Relaxed structures: MoSSe

In MoSSe, one Mo atom in 8 (next to 2 S and 4 Se) was replaced by V, Cr or Bi. All runs used one cell of 24 atoms, in which the atoms and the lattice relaxed.

V substituting for Mo (next to 2 S and 4 Se) in MoSSe (Cm), 1 in 8, spin-polarized, relaxed in PBE+D3(BJ):
24
Lattice="-1.1289 -3.218 5.4535 1.1289 -3.218 -5.4536 11.4863 1.6091 5.211" pbc="T T T"
Mo 3.686 -3.21 -3.012
S 1.862 -3.182 -1.491
Se 4.965 -3.19 -0.848
Mo 3.122 -4.827 -0.321
V 3.124 -1.609 -0.329
S 7.788 -1.608 0.656
Se 1.151 -1.609 1.144
Se 1.096 -4.827 1.171
S 10.814 -1.613 1.285
Se 4.399 -4.827 1.847
Se 4.37 -1.609 1.81
Mo 2.557 -3.226 2.441
Mo 8.925 -1.609 2.772
Se 7.06 -3.216 3.353
Se 7.058 -0.002 3.351
S 0.733 -3.254 3.962
S 10.223 -3.219 4
S 10.22 0 4.003
Se 3.836 -3.246 4.606
Mo 8.358 -3.218 5.53
Mo 8.354 0 5.529
S 6.657 -1.61 6.108
S 9.684 -1.606 6.74
Mo 7.794 -1.609 8.226

Cr substituting for Mo (next to 2 S and 4 Se) in MoSSe (Cm), 1 in 8, relaxed in PBE+D3(BJ) (doubtful):
24
Lattice="-1.1199 -3.1997 5.4223 1.1195 -3.1997 -5.4224 11.6134 1.6006 5.2271" pbc="T T T"
Mo 3.728 -3.187 -2.983
S 1.896 -3.143 -1.46
Se 4.999 -3.155 -0.819
Mo 3.168 -4.799 -0.296
Cr 3.182 -1.6 -0.307
S 7.858 -1.598 0.681
Se 1.199 -1.6 1.127
Se 1.122 -4.799 1.174
S 10.899 -1.602 1.311
Se 4.418 -1.6 1.795
Se 4.462 -4.799 1.855
Mo 2.609 -3.211 2.439
Mo 9.002 -1.599 2.788
Se 7.134 -3.197 3.362
Se 7.133 -0.002 3.361
S 0.776 -3.256 3.962
S 10.313 -3.2 4.013
S 10.31 0.001 4.013
Se 3.879 -3.244 4.604
Mo 8.44 -3.199 5.529
Mo 8.437 0 5.527
S 6.736 -1.6 6.102
S 9.777 -1.597 6.735
Mo 7.879 -1.599 8.21

Bi substituting for Mo (next to 2 S and 4 Se) in MoSSe (Cm), 1 in 8, spin-polarized, relaxed in PBE+D3(BJ):
24
Lattice="-1.1638 -3.3084 5.5835 1.1635 -3.3079 -5.5832 11.515 1.6545 5.2662" pbc="T T T"
Mo 3.75 -3.355 -3.065
S 1.795 -3.477 -1.683
Se 5.126 -3.429 -0.943
Mo 3.181 -4.962 -0.417
Bi 3.066 -1.654 -0.31
S 7.843 -1.654 0.619
Se 1.213 -4.962 1.213
S 10.82 -1.649 1.237
Se 0.935 -1.653 1.407
Se 4.351 -4.962 1.86
Se 4.496 -1.653 2.07
Mo 2.587 -3.26 2.518
Mo 8.946 -1.654 2.772
Se 7.107 -3.312 3.373
Se 7.108 0.004 3.377
S 0.631 -3.139 3.901
S 10.213 -3.307 4.025
S 10.213 -0.001 4.027
Se 3.961 -3.187 4.64
Mo 8.351 -3.308 5.598
Mo 8.356 -0.001 5.602
S 6.679 -1.653 6.205
S 9.659 -1.659 6.818
Mo 7.79 -1.655 8.355
